Au2Ni3AgIn2 (C222)

This crystal was modelled from AuAg2In (I-4m2) by replacing 75% of the Ag by Ni in an ordered pattern.

How was it computed?
The geometry is from PBEsol (420 eV cutoff) under symmetry constraints. Values from the machine-learned potential SevenNet-0 follow a separate relaxation.

Computing times, on virtual CPUs of a shared AMD EPYC server
Method | k-points | One run
PBEsol | 8×8×7 | 72 s on 1 CPU
r2SCAN | 8×8×7 | 65 s on 1 CPU
SevenNet-0 | n/a | under 1 s on 1 CPU
One run is the wall time to compute the 8-atom cell from scratch, at fixed geometry with those k-points, plus any analysis of its bands, orbitals and charges, which differs between methods.

The properties listed below are for a state with no moment on Ni. The density of states is a broadened average over interpolated bands, and can be 20% or more from the value at the Fermi level itself.

Where are the atoms?
Orthorhombic, C222 (No. 21), with a = 5.510 Å, b = 7.945 Å, c = 5.526 Å
Ni 2a (0, 0, 0), 4k (1/4, 1/4, 0.750)
Ag 2c (0, 1/2, 1/2)
In 4k (1/4, 1/4, 0.235)
Au 2b (0, 1/2, 0), 2d (0, 0, 1/2)

What is known of its stability?
At 0 K, PBEsol finds no imaginary vibration at the zone centre. Its PBEsol energy of mixing from AuAg2In and AuNi2In in the I-4m2 structure is +46 meV/atom.

What does the calculation predict?
Formation energy (eV/atom): PBEsol gives −0.035, SevenNet-0 gives −0.031
Volume per atom (Å³): PBEsol gives 15.12, SevenNet-0 gives 16.00
Bulk modulus (GPa): PBEsol gives 153, SevenNet-0 gives 126
Density of states within 0.4 eV of E_F (states/eV per atom): PBEsol gives 0.67
Shear modulus (GPa): PBEsol gives 29, SevenNet-0 gives 16
Debye temperature from elasticity (K): PBEsol gives 209, SevenNet-0 gives 157

It has no band gap in PBEsol, and the states at the Fermi level are mainly Ni d.